Relaxed structures: InP

A uniaxial stress strained InP along [001]. Positive strain is tensile. The atoms and the rest of the lattice relaxed, so that the only stress is the imposed one.

InP (F-43m), relaxed in rev-vdW-DF2 (CP2K):
{"group": "F-43m", "cell": {"a": 5.953}, "sites": [["In", "4a", 0, 0, 0], ["P", "4c", 0.25, 0.25, 0.25]]}

InP (F-43m), -3% uniaxial strain along [001], relaxed in PBEsol (Quantum ESPRESSO):
{"group": "I-4m2", "cell": {"a": 4.199, "c": 5.697}, "sites": [["In", "2a", 0, 0, 0], ["P", "2c", 0, 0.5, 0.25]]}

InP (F-43m), -3% uniaxial strain along [001], relaxed in PBE (VASP):
{"group": "I-4m2", "cell": {"a": 4.259, "c": 5.78}, "sites": [["In", "2a", 0, 0, 0], ["P", "2d", 0, 0.5, 0.75]]}

InP (F-43m), -3% uniaxial strain along [001], relaxed in SCAN (VASP):
{"group": "I-4m2", "cell": {"a": 4.205, "c": 5.709}, "sites": [["In", "2a", 0, 0, 0], ["P", "2d", 0, 0.5, 0.75]]}

InP (F-43m), -3% uniaxial strain along [001], relaxed in rev-vdW-DF2 (CP2K):
{"group": "I-4m2", "cell": {"a": 4.256, "c": 5.775}, "sites": [["In", "2a", 0, 0, 0], ["P", "2d", 0, 0.5, 0.75]]}

InP (F-43m), -1.5% uniaxial strain along [001], relaxed in PBE (VASP):
{"group": "I-4m2", "cell": {"a": 4.236, "c": 5.87}, "sites": [["In", "2a", 0, 0, 0], ["P", "2d", 0, 0.5, 0.75]]}

InP (F-43m), -1.5% uniaxial strain along [001], relaxed in SCAN (VASP):
{"group": "I-4m2", "cell": {"a": 4.182, "c": 5.798}, "sites": [["In", "2a", 0, 0, 0], ["P", "2d", 0, 0.5, 0.75]]}

InP (F-43m), -1.5% uniaxial strain along [001], relaxed in rev-vdW-DF2 (CP2K):
{"group": "I-4m2", "cell": {"a": 4.233, "c": 5.864}, "sites": [["In", "2a", 0, 0, 0], ["P", "2d", 0, 0.5, 0.75]]}

InP (F-43m), +1.5% uniaxial strain along [001], relaxed in PBE (VASP):
{"group": "I-4m2", "cell": {"a": 4.192, "c": 6.048}, "sites": [["In", "2a", 0, 0, 0], ["P", "2d", 0, 0.5, 0.75]]}

InP (F-43m), +1.5% uniaxial strain along [001], relaxed in SCAN (VASP):
{"group": "I-4m2", "cell": {"a": 4.141, "c": 5.974}, "sites": [["In", "2a", 0, 0, 0], ["P", "2d", 0, 0.5, 0.75]]}

InP (F-43m), +1.5% uniaxial strain along [001], relaxed in rev-vdW-DF2 (CP2K):
{"group": "I-4m2", "cell": {"a": 4.188, "c": 6.043}, "sites": [["In", "2a", 0, 0, 0], ["P", "2d", 0, 0.5, 0.75]]}

InP (F-43m), +3% uniaxial strain along [001], relaxed in PBEsol (Quantum ESPRESSO):
{"group": "I-4m2", "cell": {"a": 4.11, "c": 6.05}, "sites": [["In", "2a", 0, 0, 0], ["P", "2d", 0, 0.5, 0.75]]}

InP (F-43m), +3% uniaxial strain along [001], relaxed in PBE (VASP):
{"group": "I-4m2", "cell": {"a": 4.171, "c": 6.138}, "sites": [["In", "2a", 0, 0, 0], ["P", "2d", 0, 0.5, 0.75]]}

InP (F-43m), +3% uniaxial strain along [001], relaxed in SCAN (VASP):
{"group": "I-4m2", "cell": {"a": 4.122, "c": 6.062}, "sites": [["In", "2a", 0, 0, 0], ["P", "2d", 0, 0.5, 0.75]]}

InP (F-43m), +3% uniaxial strain along [001], relaxed in rev-vdW-DF2 (CP2K):
{"group": "I-4m2", "cell": {"a": 4.166, "c": 6.132}, "sites": [["In", "2a", 0, 0, 0], ["P", "2d", 0, 0.5, 0.75]]}

InP (F-43m), +3% uniaxial strain along [001], other dimensions held, relaxed in PBEsol (Quantum ESPRESSO):
{"group": "I-4m2", "cell": {"a": 4.153, "c": 6.05}, "sites": [["In", "2a", 0, 0, 0], ["P", "2d", 0, 0.5, 0.75]]}

InP (F-43m), +3% uniaxial strain along [001], other dimensions held, relaxed in PBE (VASP):
{"group": "I-4m2", "cell": {"a": 4.214, "c": 6.138}, "sites": [["In", "2a", 0, 0, 0], ["P", "2d", 0, 0.5, 0.75]]}

InP (F-43m), +3% uniaxial strain along [001], other dimensions held, relaxed in SCAN (VASP):
{"group": "I-4m2", "cell": {"a": 4.162, "c": 6.062}, "sites": [["In", "2a", 0, 0, 0], ["P", "2d", 0, 0.5, 0.75]]}

InP (F-43m), +3% uniaxial strain along [001], other dimensions held, relaxed in rev-vdW-DF2 (CP2K):
{"group": "I-4m2", "cell": {"a": 4.21, "c": 6.132}, "sites": [["In", "2a", 0, 0, 0], ["P", "2d", 0, 0.5, 0.75]]}
